Relaxed structures from a DFT study of interstitial Cr in Al2O3 (R-3c)

They can include metastable forms and reference structures, such as a clean host or a free molecule. Learned potentials proposed many of the starting structures, and made any amorphous part.

A periodic cell (Al76CrO114, charge +1, atomic moments summing to 0.8 μB), relaxed in r2SCAN:
191
Lattice="7.1392 9.6176 4.3319 11.8987 -1.3739 -4.3319 -4.7595 10.9915 -4.3319" pbc="T T T"
O 7.87 8.13 -7.582
O 5.49 9.708 -7.579
O 8.079 10.976 -7.58
Al 7.146 9.611 -6.736
Al 7.133 6.876 -6.26
Al 9.525 10.994 -6.257
Al 4.761 10.962 -6.249
O 8.732 4.28 -5.434
O 6.2 5.511 -5.415
O 10.966 5.5 -5.424
O 4.026 6.76 -5.413
O 8.789 6.779 -5.417
O 1.651 8.355 -5.415
O 6.408 8.357 -5.414
O 11.17 8.358 -5.416
O 3.836 9.611 -5.41
O 8.596 9.625 -5.416
O 1.652 10.88 -5.418
O 6.411 10.881 -5.411
O 11.172 10.881 -5.416
O 4.038 12.456 -5.37
O 8.789 12.478 -5.419
O 10.976 13.739 -5.415
O 6.223 13.755 -5.373
O 8.794 15.003 -5.412
Al 7.08 4.144 -4.57
Al 11.937 4.162 -4.581
Al 0.002 8.247 -4.575
Al 4.758 8.241 -4.569
Al 9.52 8.266 -4.575
Al 2.366 12.356 -4.559
Al 7.152 12.36 -4.561
Al 11.895 12.366 -4.574
Al 9.52 16.486 -4.571
Cr 9.519 2.748 -4.332
Al 11.958 1.352 -4.094
Al 4.739 5.508 -4.089
Al 9.505 5.559 -4.091
Al -2.379 9.62 -4.095
Al 2.377 9.614 -4.089
Al 7.138 9.613 -4.09
Al 11.897 9.618 -4.093
Al 9.523 13.738 -4.09
Al 11.897 17.838 -4.089
Al 4.759 13.74 -3.978
O -1.456 8.25 -3.254
O 5.488 9.504 -3.251
O 10.248 9.51 -3.251
O -1.646 11.101 -3.251
O 7.87 11.1 -3.25
O 12.624 11.102 -3.252
O 15.007 15.223 -3.253
O 8.063 16.487 -3.252
O 8.072 -0.005 -3.241
O 10.306 1.215 -3.23
O 7.791 2.841 -3.221
O 12.624 2.866 -3.245
O 5.66 4.134 -3.246
O 10.456 4.193 -3.231
O 3.1 5.387 -3.248
O 7.862 5.382 -3.242
O 12.642 5.394 -3.248
O 0.728 6.982 -3.246
O 5.485 6.983 -3.248
O 10.252 7.002 -3.248
O 3.302 8.245 -3.246
O 8.061 8.244 -3.25
O 12.822 8.247 -3.249
O 0.728 9.506 -3.249
O 3.105 11.098 -3.246
O 0.918 12.366 -3.249
O 5.686 12.357 -3.23
O 10.442 12.366 -3.249
O -1.651 13.629 -3.249
O 3.099 13.628 -3.229
O 7.873 13.627 -3.249
O 12.629 13.627 -3.245
O 5.493 15.233 -3.23
O 10.246 15.224 -3.248
O 12.822 16.48 -3.248
O 10.248 17.747 -3.248
Al 4.752 2.746 -2.404
Al 14.283 2.749 -2.405
Al -2.381 6.899 -2.415
Al 2.38 6.876 -2.407
Al 7.134 6.876 -2.403
Al 11.902 6.877 -2.404
Al -0.002 10.99 -2.407
Al 4.756 10.976 -2.407
Al 9.522 10.991 -2.408
Al 14.258 10.979 -2.412
Al 2.369 15.124 -2.407
Al 7.154 15.118 -2.408
Al 11.892 15.111 -2.407
Al 9.516 19.228 -2.403
Al 9.507 2.742 -2.147
Al 4.759 -0.006 -1.925
Al 2.388 4.124 -1.928
Al 7.112 4.136 -1.917
Al 11.918 4.134 -1.92
Al 4.76 8.241 -1.924
Al 9.515 8.248 -1.925
Al 14.276 8.236 -1.928
Al 0.003 8.251 -1.93
Al 2.365 12.361 -1.924
Al 7.151 12.354 -1.925
Al 11.894 12.364 -1.927
Al -0.003 16.487 -1.924
Al 4.763 16.503 -1.925
Al 9.52 16.489 -1.925
O 4.039 1.483 -1.084
O 1.479 2.736 -1.087
O 6.217 2.747 -1.077
O -0.652 4.028 -1.111
O 4.032 4.012 -1.082
O 1.67 5.615 -1.085
O 6.405 5.613 -1.078
O 11.167 5.606 -1.08
O 15.929 5.602 -1.081
O 3.84 6.872 -1.081
O 8.596 6.868 -1.087
O 13.355 6.866 -1.083
O 1.649 8.133 -1.082
O 6.41 8.132 -1.083
O 11.165 8.127 -1.084
O 15.925 8.111 -1.085
O 4.029 9.726 -1.081
O 8.79 9.73 -1.085
O 13.535 9.719 -1.084
O 15.721 10.921 -1.101
O 1.456 10.991 -1.081
O 6.22 10.986 -1.085
O 10.976 10.99 -1.084
O 4.026 12.245 -1.102
O 13.553 12.247 -1.087
O 8.792 12.252 -1.082
O 11.17 13.85 -1.083
O 1.646 13.852 -1.083
O 6.42 13.851 -1.103
O 3.833 15.122 -1.102
O 8.601 15.113 -1.083
O 1.649 16.379 -1.081
O 6.414 16.381 -1.086
O 4.031 17.975 -1.081
O 6.217 19.234 -1.086
O 8.767 4.009 -1.038
Al 4.76 13.739 -0.354
Al 2.399 1.362 -0.243
Al 4.757 5.498 -0.238
Al 9.517 5.51 -0.229
Al 2.376 9.616 -0.242
Al 7.142 9.614 -0.243
Al 11.882 9.608 -0.243
Al 16.672 9.554 -0.241
Al 9.523 13.736 -0.243
Al 2.381 17.865 -0.242
Al 4.756 2.752 0.243
Al 2.396 6.878 0.243
Al 7.137 6.873 0.243
Al 11.903 6.871 0.242
Al 4.761 10.977 0.228
Al 9.522 10.989 0.237
Al 14.239 10.951 0.249
Al 2.367 15.119 0.229
Al 7.153 15.122 0.226
O 5.512 12.478 1.038
O 3.296 13.723 1.041
O 5.481 15.023 1.038
O 5.487 4.235 1.082
O 3.303 5.497 1.084
O 8.059 5.502 1.085
O 5.489 6.757 1.085
O 10.25 6.761 1.081
O 3.114 8.36 1.084
O 7.868 8.355 1.083
O 12.629 8.354 1.082
O 5.682 9.618 1.086
O 10.438 9.615 1.08
O 3.112 10.881 1.08
O 7.873 10.874 1.078
O 12.609 10.873 1.085
O 10.246 12.476 1.082
O 8.061 13.74 1.077
Al 4.764 8.239 1.924
Al 9.519 8.246 1.923
Al 7.166 12.351 1.917
Al 4.772 13.745 2.146
Al 7.144 9.611 2.403
O 6.218 8.243 3.249
O 8.793 9.504 3.248
O 6.417 11.105 3.242

A periodic cell (Al76CrO114, charge +3, atomic moments summing to 2.7 μB), relaxed in r2SCAN:
191
Lattice="7.1392 9.6176 4.3319 11.8987 -1.3739 -4.3319 -4.7595 10.9915 -4.3319" pbc="T T T"
O 7.863 8.13 -7.589
O 8.037 10.984 -7.589
O 5.476 9.685 -7.5
Al 7.161 9.599 -6.709
Al 7.143 6.86 -6.245
Al 9.527 10.995 -6.246
Al 4.757 10.989 -6.054
O 8.765 4.289 -5.402
O 6.215 5.49 -5.406
O 10.973 5.482 -5.427
O 4.03 6.751 -5.415
O 8.796 6.771 -5.414
O 1.647 8.346 -5.413
O 6.422 8.345 -5.406
O 11.185 8.352 -5.409
O 3.827 9.6 -5.374
O 8.604 9.619 -5.413
O 1.636 10.871 -5.406
O 6.427 10.876 -5.377
O 11.178 10.878 -5.415
O 4.023 12.493 -5.379
O 8.796 12.48 -5.413
O 10.978 13.744 -5.404
O 6.219 13.754 -5.408
O 8.795 15.006 -5.402
Al 7.132 4.13 -4.554
Al 11.909 4.14 -4.561
Al -0.007 8.237 -4.575
Al 4.767 8.215 -4.572
Al 9.528 8.245 -4.574
Al 2.352 12.371 -4.576
Al 7.158 12.385 -4.575
Al 11.892 12.367 -4.574
Al 9.51 16.479 -4.553
Al 4.762 5.487 -4.082
Al 9.52 5.504 -4.082
Al -2.377 9.613 -4.085
Al 2.36 9.596 -4.08
Al 7.165 9.61 -4.081
Al 11.887 9.619 -4.103
Al 9.524 13.746 -4.08
Al 4.751 13.766 -4.087
Al 11.941 1.418 -4.029
Al 11.917 17.812 -4.046
O 7.889 2.836 -3.267
O 10.448 4.119 -3.259
O 0.728 6.976 -3.252
O 10.253 6.983 -3.252
O -1.458 8.242 -3.252
O 5.495 9.489 -3.275
O 3.091 11.106 -3.276
O 12.61 11.098 -3.255
O 5.692 12.379 -3.278
O 3.097 13.637 -3.25
O 15.01 15.221 -3.251
O 10.256 17.773 -3.259
O 8.038 0.019 -3.159
O 10.291 1.265 -3.168
O 12.647 2.882 -3.228
O 5.686 4.106 -3.249
O 3.111 5.376 -3.244
O 7.87 5.379 -3.238
O 12.631 5.395 -3.245
O 5.491 6.974 -3.241
O 3.3 8.228 -3.246
O 8.067 8.243 -3.238
O 12.853 8.263 -3.246
O 0.725 9.501 -3.239
O 10.253 9.504 -3.249
O -1.658 11.102 -3.242
O 7.881 11.108 -3.246
O 0.914 12.364 -3.244
O 10.443 12.37 -3.243
O -1.661 13.629 -3.244
O 7.871 13.634 -3.242
O 12.629 13.619 -3.236
O 5.484 15.231 -3.242
O 10.256 15.234 -3.244
O 8.065 16.494 -3.242
O 12.83 16.468 -3.242
Al 4.759 10.991 -2.597
Al 4.753 2.745 -2.395
Al 9.524 2.774 -2.385
Al 14.29 2.755 -2.388
Al -2.385 6.897 -2.403
Al 2.376 6.858 -2.41
Al 7.146 6.866 -2.409
Al 11.882 6.861 -2.407
Al -0.008 10.986 -2.409
Al 9.53 10.991 -2.41
Al 14.197 11.034 -2.42
Al 2.37 15.125 -2.421
Al 7.138 15.123 -2.415
Al 11.901 15.104 -2.392
Al 9.493 19.22 -2.375
Cr 16.672 12.413 -1.955
Al 4.75 -0.003 -1.915
Al 2.399 4.129 -1.914
Al 7.133 4.127 -1.918
Al 11.907 4.131 -1.911
Al -0.005 8.235 -1.933
Al 4.755 8.217 -1.945
Al 9.527 8.242 -1.932
Al 14.196 8.202 -1.905
Al 2.354 12.383 -1.949
Al 7.165 12.375 -1.947
Al 11.883 12.374 -1.919
Al -0.003 16.47 -1.919
Al 4.756 16.502 -1.938
Al 9.518 16.477 -1.915
O 3.99 9.723 -1.152
O 4.045 12.291 -1.155
O 4.03 1.484 -1.076
O 1.444 2.716 -1.077
O 6.213 2.749 -1.087
O -0.662 3.972 -1.059
O 4.028 4.008 -1.074
O 8.787 4.016 -1.086
O 1.656 5.598 -1.076
O 6.405 5.615 -1.084
O 11.165 5.612 -1.082
O 15.925 5.64 -1.079
O 3.834 6.872 -1.069
O 8.591 6.884 -1.079
O 13.351 6.855 -1.071
O 1.641 8.111 -1.083
O 11.181 8.132 -1.092
O 6.391 8.155 -1.063
O 15.933 8.258 -1.097
O 8.812 9.73 -1.081
O 13.565 9.734 -1.092
O 15.828 10.848 -1.058
O 1.487 10.998 -1.062
O 6.24 10.963 -1.148
O 10.986 10.994 -1.078
O 8.789 12.247 -1.068
O 13.589 12.232 -1.087
O 6.399 13.824 -1.068
O 11.174 13.845 -1.072
O 1.647 13.858 -1.079
O 3.815 15.142 -1.097
O 8.593 15.102 -1.083
O 1.639 16.387 -1.082
O 6.404 16.368 -1.086
O 4.021 17.984 -1.094
O 6.213 19.229 -1.082
Al 2.348 9.574 -0.281
Al 7.189 9.613 -0.278
Al 4.729 13.801 -0.315
Al 2.397 1.365 -0.221
Al 4.758 5.49 -0.242
Al 9.514 5.504 -0.246
Al 11.886 9.612 -0.235
Al 9.526 13.736 -0.239
Al 2.388 17.856 -0.234
Al 4.755 10.99 -0.134
Al 4.751 2.749 0.247
Al 2.379 6.857 0.242
Al 7.139 6.861 0.229
Al 11.893 6.867 0.247
Al 16.661 9.609 0.154
Al 9.532 10.993 0.241
Al 2.355 15.135 0.228
Al 7.16 15.122 0.221
Al 14.238 10.985 0.283
O 3.288 13.718 1.047
O 5.487 15.008 1.041
O 5.48 4.234 1.084
O 3.308 5.508 1.1
O 8.057 5.504 1.077
O 5.495 6.751 1.078
O 10.242 6.763 1.077
O 3.107 8.385 1.094
O 7.832 8.372 1.087
O 12.627 8.357 1.077
O 10.432 9.614 1.085
O 5.551 9.693 1.105
O 7.842 10.861 1.097
O 12.61 10.876 1.086
O 3.243 10.951 1.108
O 5.493 12.315 1.115
O 10.236 12.473 1.099
O 8.062 13.747 1.08
Al 4.746 8.154 1.916
Al 9.533 8.236 1.924
Al 7.235 12.391 1.928
Al 4.756 10.973 2.179
Al 7.209 9.561 2.428
O 6.19 8.256 3.243
O 6.277 11.024 3.235
O 8.801 9.507 3.261

A periodic cell (Al32CrO48, charge +3, atomic moments summing to 2.7 μB), relaxed in r2SCAN:
81
Lattice="-4.7595 -8.2436 0 -9.5189 0 0 -4.7595 -2.7479 -8.6638" pbc="T T T"
Al -16.67 -9.598 -8.51
Al -14.273 -8.207 -8.391
Al -9.553 -8.223 -8.39
Al -11.898 -4.127 -8.391
Al -7.148 -4.104 -8.39
O -13.39 -9.613 -7.596
O -11.196 -8.355 -7.614
O -8.777 -6.754 -7.595
O -13.564 -6.716 -7.615
O -10.962 -5.485 -7.615
O -6.223 -5.484 -7.573
O -13.558 -4.189 -7.597
O -8.806 -4.216 -7.574
O -6.416 -2.612 -7.574
O -8.629 -9.564 -7.489
O -15.896 -8.335 -7.49
O -11.199 -2.654 -7.491
Al -11.906 -6.852 -6.912
Al -7.146 -6.834 -6.711
Al -9.513 -2.743 -6.712
Al -4.786 -2.738 -6.711
Al -11.913 -9.619 -6.266
Al -14.303 -5.464 -6.265
Al -9.511 -5.472 -6.266
Al -16.667 -9.601 -6.063
O -12.681 -8.118 -5.488
O -10.429 -6.889 -5.488
O -12.618 -5.555 -5.489
O -15.01 -9.737 -5.362
O -10.28 -9.699 -5.383
O -7.861 -8.1 -5.362
O -15.186 -6.84 -5.383
O -7.881 -5.597 -5.401
O -10.256 -4.02 -5.382
O -5.493 -3.993 -5.404
O -12.853 -2.723 -5.361
O -8.075 -2.726 -5.402
Al -14.303 -8.246 -4.587
Al -9.506 -8.229 -4.585
Al -11.917 -4.084 -4.588
Al -7.149 -4.105 -4.586
Al -11.911 -6.854 -4.466
Al -7.152 -6.844 -4.077
Al -9.518 -2.731 -4.075
Al -4.774 -2.74 -4.077
O -11.081 -8.197 -3.259
O -13.481 -6.894 -3.261
O -11.159 -5.463 -3.259
O -6.206 -8.214 -3.234
O -8.828 -6.975 -3.222
O -6.449 -5.367 -3.239
O -8.591 -4.079 -3.239
O -3.819 -4.124 -3.22
O -11.18 -2.862 -3.235
O -6.404 -2.867 -3.239
O -8.796 -1.211 -3.218
O -4.059 -1.235 -3.234
Al -9.445 -5.436 -2.419
Al -4.848 -5.426 -2.419
Al -7.152 -1.452 -2.419
Al -2.389 -1.355 -2.399
Cr -11.905 -6.852 -2.157
Al -14.372 -8.271 -1.892
Al -9.447 -8.277 -1.896
Al -7.146 -4.105 -1.914
Al -11.902 -4.008 -1.894
O -7.847 -8.338 -1.074
O -12.656 -8.241 -1.054
O -10.33 -6.809 -1.054
O -5.466 -6.728 -1.094
O -12.734 -5.508 -1.056
O -8.088 -5.49 -1.08
O -10.261 -4.249 -1.093
O -5.478 -4.228 -1.078
O -7.878 -2.599 -1.08
O -3.134 -2.593 -1.074
O -10.465 -1.383 -1.074
O -5.716 -1.334 -1.093
Al -7.143 -6.861 -0.237
Al -9.538 -2.731 -0.237
Al -4.764 -2.722 -0.237

A periodic cell (Al32CrO48, charge +4, net moment 2 μB), relaxed in HSE06:
81
Lattice="-4.7595 -8.2436 0 -9.5189 0 0 -4.7595 -2.7479 -8.6638" pbc="T T T"
Al -14.266 -8.198 -8.408
Al -11.906 -4.076 -8.409
Al -7.094 -4.087 -8.406
O -13.307 -9.554 -7.557
O -13.568 -6.723 -7.56
O -6.201 -5.446 -7.555
O -13.525 -4.224 -7.559
O -8.788 -4.196 -7.572
O -8.707 -9.499 -7.544
O -15.94 -8.348 -7.543
O -11.019 -8.255 -7.542
O -8.788 -6.857 -7.53
O -10.927 -5.508 -7.548
O -11.182 -2.596 -7.542
O -6.395 -2.571 -7.542
Al -7.037 -6.828 -6.759
Al -11.978 -6.825 -6.728
Al -4.75 -2.799 -6.743
Al -9.496 -2.665 -6.743
Al -9.508 -8.225 -6.469
Cr -9.514 -5.379 -6.253
Al -16.587 -9.637 -6.208
Al -11.95 -9.629 -6.212
Al -14.272 -5.46 -6.235
O -14.974 -9.722 -5.388
O -10.225 -9.56 -5.402
O -7.989 -8.161 -5.408
O -12.596 -8.101 -5.411
O -15.238 -6.85 -5.403
O -10.328 -6.944 -5.386
O -12.591 -5.601 -5.406
O -7.89 -5.593 -5.429
O -10.263 -4.018 -5.441
O -5.483 -3.946 -5.404
O -12.832 -2.708 -5.41
O -8.083 -2.738 -5.398
Al -14.269 -8.215 -4.561
Al -11.92 -4.101 -4.534
Al -7.128 -4.058 -4.547
Al -9.507 -8.22 -4.16
Al -4.737 -2.729 -4.054
Al -11.914 -6.85 -4.04
Al -7.116 -6.84 -4.033
Al -9.488 -2.675 -4.009
O -6.229 -8.239 -3.26
O -13.563 -6.963 -3.277
O -11.138 -5.369 -3.262
O -6.421 -5.326 -3.289
O -3.812 -4.095 -3.268
O -6.401 -2.792 -3.259
O -8.591 -4.088 -3.245
O -11.156 -2.843 -3.249
O -8.769 -1.206 -3.22
O -10.984 -8.176 -3.135
O -8.735 -6.947 -3.146
O -4.038 -1.271 -3.139
Al -4.76 -5.466 -2.579
Al -9.505 -5.446 -2.372
Al -2.353 -1.363 -2.374
Al -7.139 -1.342 -2.365
Al -14.27 -8.226 -1.918
Al -11.865 -4.094 -1.918
Al -7.149 -4.076 -1.922
Al -9.506 -8.204 -1.714
O -5.528 -6.727 -1.156
O -5.462 -4.167 -1.152
O -12.793 -5.494 -1.138
O -10.234 -4.209 -1.064
O -7.844 -2.6 -1.057
O -10.432 -1.343 -1.065
O -7.85 -8.353 -1.015
O -12.641 -8.302 -1.026
O -10.218 -6.707 -1.016
O -8.023 -5.447 -1.039
O -3.089 -2.638 -1.038
O -5.696 -1.331 -1.016
Al -4.752 -2.695 -0.304
Al -7.141 -6.859 -0.247
Al -11.865 -6.828 -0.241
Al -9.503 -2.718 -0.245
Al -4.762 -5.474 -0.126

A periodic cell (Al32CrO48, charge +3, net moment 3 μB), relaxed in HSE06:
81
Lattice="-4.7595 -8.2436 0 -9.5189 0 0 -4.7595 -2.7479 -8.6638" pbc="T T T"
Al -14.272 -8.203 -8.398
Al -11.912 -4.084 -8.405
Al -7.111 -4.09 -8.403
O -13.318 -9.566 -7.554
O -13.57 -6.724 -7.564
O -10.982 -5.49 -7.586
O -6.198 -5.447 -7.561
O -13.536 -4.219 -7.562
O -8.786 -4.192 -7.592
O -11.194 -2.582 -7.556
O -8.712 -9.502 -7.548
O -15.948 -8.335 -7.542
O -11.024 -8.258 -7.546
O -8.785 -6.878 -7.534
O -6.397 -2.573 -7.546
Al -11.969 -6.807 -6.744
Al -7.042 -6.807 -6.727
Al -4.756 -2.796 -6.738
Al -9.516 -2.705 -6.717
Al -9.513 -8.23 -6.469
Cr -9.502 -5.421 -6.267
Al -16.583 -9.629 -6.211
Al -11.961 -9.63 -6.214
Al -14.267 -5.463 -6.235
O -14.975 -9.69 -5.397
O -10.228 -9.573 -5.409
O -7.994 -8.17 -5.406
O -12.597 -8.099 -5.417
O -10.339 -6.98 -5.374
O -15.201 -6.859 -5.401
O -12.583 -5.598 -5.409
O -7.799 -5.613 -5.386
O -5.473 -3.951 -5.401
O -10.264 -3.915 -5.393
O -12.836 -2.698 -5.413
O -8.064 -2.738 -5.397
Al -14.262 -8.222 -4.56
Al -11.884 -4.086 -4.561
Al -7.131 -4.083 -4.554
Al -9.507 -8.218 -4.16
Al -11.901 -6.849 -4.057
Al -4.734 -2.735 -4.056
Al -7.11 -6.812 -4.038
Al -9.51 -2.716 -4.047
O -6.232 -8.225 -3.256
O -13.55 -6.968 -3.274
O -11.132 -5.369 -3.263
O -6.397 -5.324 -3.26
O -3.8 -4.097 -3.276
O -6.395 -2.796 -3.259
O -8.579 -4.096 -3.232
O -11.166 -2.828 -3.225
O -8.781 -1.222 -3.231
O -10.987 -8.181 -3.135
O -8.736 -6.949 -3.14
O -4.04 -1.271 -3.141
Al -4.74 -5.466 -2.574
Al -9.504 -5.444 -2.372
Al -2.356 -1.354 -2.37
Al -7.15 -1.349 -2.373
Al -14.274 -8.229 -1.924
Al -11.869 -4.083 -1.926
Al -7.143 -4.078 -1.923
Al -9.512 -8.206 -1.716
O -5.521 -6.728 -1.147
O -12.792 -5.495 -1.145
O -10.239 -4.211 -1.064
O -5.456 -4.164 -1.148
O -7.86 -2.599 -1.072
O -10.438 -1.339 -1.062
O -12.649 -8.304 -1.031
O -7.85 -8.347 -1.024
O -10.223 -6.706 -1.016
O -8.023 -5.449 -1.031
O -3.103 -2.637 -1.034
O -5.705 -1.328 -1.026
Al -4.773 -2.686 -0.273
Al -7.14 -6.86 -0.241
Al -11.869 -6.831 -0.238
Al -9.511 -2.719 -0.246
Al -4.755 -5.465 -0.121

A periodic cell (Al32CrO48, charge +2, net moment 2 μB), relaxed in HSE06:
81
Lattice="-4.7595 -8.2436 0 -9.5189 0 0 -4.7595 -2.7479 -8.6638" pbc="T T T"
Al -9.519 -8.26 -8.435
Al -11.911 -4.115 -8.436
Al -7.126 -4.117 -8.435
Al -14.278 -8.246 -8.277
O -13.341 -9.618 -7.553
O -8.595 -9.615 -7.581
O -15.935 -8.369 -7.553
O -11.158 -8.35 -7.567
O -8.763 -6.756 -7.639
O -13.558 -6.747 -7.553
O -10.99 -5.523 -7.639
O -6.227 -5.49 -7.567
O -13.547 -4.237 -7.58
O -8.806 -4.212 -7.637
O -11.171 -2.649 -7.568
O -6.414 -2.637 -7.58
Al -4.759 -2.749 -6.753
Al -11.916 -6.877 -6.749
Al -7.127 -6.882 -6.748
Al -9.515 -2.733 -6.748
Al -9.522 -5.499 -6.566
Al -16.666 -9.619 -6.253
Al -11.894 -9.627 -6.253
Al -14.274 -5.49 -6.253
O -10.256 -9.752 -5.414
O -15.007 -9.737 -5.412
O -12.623 -8.134 -5.412
O -7.869 -8.116 -5.411
O -15.203 -6.869 -5.412
O -10.404 -6.888 -5.423
O -12.61 -5.619 -5.41
O -7.868 -5.572 -5.419
O -10.281 -4.036 -5.422
O -5.466 -4.01 -5.414
O -8.077 -2.76 -5.41
O -12.834 -2.731 -5.414
Al -9.508 -8.321 -4.581
Al -14.278 -8.246 -4.574
Al -11.969 -4.094 -4.581
Al -7.077 -4.077 -4.58
Cr -9.518 -5.497 -4.331
Al -11.96 -6.917 -4.082
Al -7.068 -6.9 -4.083
Al -9.528 -2.673 -4.082
Al -4.759 -2.749 -4.089
O -10.96 -8.234 -3.254
O -6.427 -5.375 -3.252
O -3.833 -4.126 -3.251
O -11.168 -2.879 -3.253
O -6.414 -2.861 -3.251
O -4.029 -1.258 -3.251
O -6.203 -8.263 -3.249
O -13.571 -6.984 -3.249
O -8.756 -6.961 -3.242
O -11.168 -5.423 -3.243
O -8.632 -4.106 -3.241
O -8.781 -1.242 -3.249
Al -4.763 -5.504 -2.41
Al -7.142 -1.368 -2.411
Al -2.371 -1.376 -2.41
Al -9.518 -5.496 -2.097
Al -9.522 -8.262 -1.915
Al -14.278 -8.245 -1.91
Al -11.912 -4.112 -1.915
Al -7.122 -4.117 -1.915
O -12.623 -8.357 -1.083
O -7.867 -8.346 -1.095
O -5.491 -6.757 -1.083
O -12.811 -5.505 -1.096
O -5.479 -4.248 -1.11
O -7.879 -2.644 -1.096
O -3.102 -2.626 -1.111
O -10.442 -1.379 -1.083
O -5.696 -1.377 -1.11
O -10.232 -6.783 -1.026
O -8.049 -5.472 -1.024
O -10.275 -4.238 -1.025
Al -4.759 -2.749 -0.385
Al -11.912 -6.878 -0.228
Al -7.127 -6.879 -0.228
Al -9.518 -2.735 -0.228

A periodic cell (Al32CrO48, charge +1, net moment 1 μB), relaxed in HSE06:
81
Lattice="-4.7595 -8.2436 0 -9.5189 0 0 -4.7595 -2.7479 -8.6638" pbc="T T T"
Al -9.523 -8.257 -8.433
Al -11.906 -4.115 -8.432
Al -7.125 -4.119 -8.434
Al -14.277 -8.243 -8.302
O -13.348 -9.621 -7.561
O -8.599 -9.616 -7.58
O -15.934 -8.363 -7.56
O -11.167 -8.357 -7.578
O -8.767 -6.756 -7.629
O -13.549 -6.749 -7.56
O -10.981 -5.515 -7.625
O -6.213 -5.493 -7.58
O -13.544 -4.234 -7.579
O -8.798 -4.214 -7.627
O -11.174 -2.638 -7.577
O -6.412 -2.638 -7.58
Al -11.905 -6.879 -6.734
Al -7.122 -6.875 -6.738
Al -9.524 -2.735 -6.738
Al -4.759 -2.749 -6.744
Al -9.506 -5.492 -6.523
Al -16.665 -9.619 -6.25
Al -11.897 -9.624 -6.252
Al -14.272 -5.492 -6.25
O -15.008 -9.722 -5.413
O -10.254 -9.747 -5.415
O -12.634 -8.142 -5.413
O -7.868 -8.126 -5.418
O -15.184 -6.878 -5.415
O -10.453 -6.931 -5.436
O -12.616 -5.614 -5.414
O -7.798 -5.593 -5.445
O -10.301 -3.975 -5.437
O -5.473 -4.009 -5.415
O -8.073 -2.754 -5.418
O -12.834 -2.735 -5.413
Al -9.509 -8.298 -4.576
Al -14.274 -8.245 -4.571
Al -11.949 -4.102 -4.571
Al -7.105 -4.092 -4.582
Cr -9.518 -5.497 -4.331
Al -11.932 -6.903 -4.08
Al -7.089 -6.893 -4.092
Al -9.528 -2.697 -4.087
Al -4.763 -2.749 -4.092
O -6.403 -2.853 -3.25
O -6.203 -8.26 -3.25
O -10.964 -8.24 -3.245
O -13.565 -6.986 -3.248
O -8.736 -7.02 -3.226
O -11.239 -5.401 -3.218
O -6.421 -5.381 -3.249
O -8.584 -4.063 -3.228
O -3.853 -4.117 -3.248
O -11.169 -2.869 -3.245
O -4.029 -1.273 -3.25
O -8.783 -1.247 -3.248
Al -4.765 -5.503 -2.413
Al -7.141 -1.371 -2.411
Al -2.373 -1.376 -2.413
Al -9.532 -5.502 -2.14
Al -9.513 -8.26 -1.926
Al -14.278 -8.245 -1.919
Al -11.916 -4.12 -1.925
Al -7.132 -4.115 -1.929
O -12.625 -8.356 -1.083
O -7.863 -8.357 -1.086
O -5.493 -6.761 -1.084
O -12.824 -5.501 -1.083
O -5.489 -4.246 -1.103
O -7.871 -2.638 -1.085
O -3.103 -2.632 -1.103
O -10.439 -1.379 -1.083
O -5.689 -1.374 -1.102
O -10.239 -6.781 -1.036
O -8.057 -5.48 -1.038
O -10.271 -4.238 -1.034
Al -4.76 -2.752 -0.361
Al -11.912 -6.875 -0.229
Al -7.131 -6.879 -0.231
Al -9.515 -2.738 -0.23

A periodic cell (Al32CrO48), relaxed in HSE06:
81
Lattice="-4.7595 -8.2436 0 -9.5189 0 0 -4.7595 -2.7479 -8.6638" pbc="T T T"
Al -9.524 -8.254 -8.43
Al -11.904 -4.114 -8.43
Al -7.128 -4.123 -8.429
Al -14.278 -8.245 -8.33
O -13.352 -9.624 -7.573
O -8.601 -9.618 -7.581
O -15.934 -8.357 -7.573
O -11.174 -8.365 -7.588
O -13.548 -6.753 -7.573
O -8.774 -6.757 -7.614
O -10.984 -5.511 -7.614
O -6.207 -5.497 -7.587
O -13.546 -4.231 -7.58
O -8.798 -4.221 -7.613
O -11.175 -2.628 -7.588
O -6.41 -2.641 -7.58
Al -11.91 -6.887 -6.729
Al -7.121 -6.874 -6.728
Al -9.526 -2.733 -6.728
Al -4.759 -2.75 -6.735
Al -9.521 -5.498 -6.474
Al -16.662 -9.621 -6.249
Al -11.895 -9.622 -6.248
Al -14.278 -5.493 -6.248
O -15.01 -9.702 -5.418
O -10.248 -9.745 -5.415
O -12.652 -8.154 -5.419
O -7.864 -8.134 -5.427
O -10.5 -6.984 -5.448
O -15.171 -6.884 -5.418
O -12.628 -5.616 -5.426
O -7.739 -5.606 -5.445
O -5.477 -4.007 -5.415
O -10.317 -3.906 -5.448
O -12.831 -2.743 -5.415
O -8.065 -2.747 -5.426
Al -9.505 -8.268 -4.574
Al -14.278 -8.246 -4.568
Al -11.925 -4.123 -4.574
Al -7.126 -4.102 -4.573
Cr -9.518 -5.497 -4.33
Al -11.912 -6.893 -4.089
Al -7.112 -6.872 -4.089
Al -9.531 -2.727 -4.089
Al -4.759 -2.749 -4.095
O -6.206 -8.252 -3.248
O -10.972 -8.247 -3.238
O -8.719 -7.092 -3.216
O -13.56 -6.988 -3.248
O -11.3 -5.388 -3.218
O -6.409 -5.379 -3.237
O -3.866 -4.111 -3.245
O -8.535 -4.009 -3.216
O -11.173 -2.861 -3.237
O -6.384 -2.841 -3.244
O -4.027 -1.294 -3.245
O -8.789 -1.249 -3.248
Al -4.759 -5.502 -2.415
Al -7.142 -1.372 -2.415
Al -2.375 -1.374 -2.415
Al -9.518 -5.497 -2.187
Al -9.511 -8.262 -1.935
Al -14.278 -8.245 -1.929
Al -11.917 -4.121 -1.935
Al -7.128 -4.107 -1.934
O -12.628 -8.354 -1.083
O -7.862 -8.367 -1.075
O -10.239 -6.774 -1.05
O -5.492 -6.764 -1.083
O -12.831 -5.497 -1.075
O -5.49 -4.242 -1.09
O -7.863 -2.63 -1.075
O -3.103 -2.638 -1.09
O -10.437 -1.377 -1.082
O -5.685 -1.371 -1.09
O -8.054 -5.483 -1.049
O -10.264 -4.237 -1.049
Al -4.759 -2.749 -0.332
Al -11.909 -6.872 -0.234
Al -7.133 -6.881 -0.233
Al -9.514 -2.74 -0.233
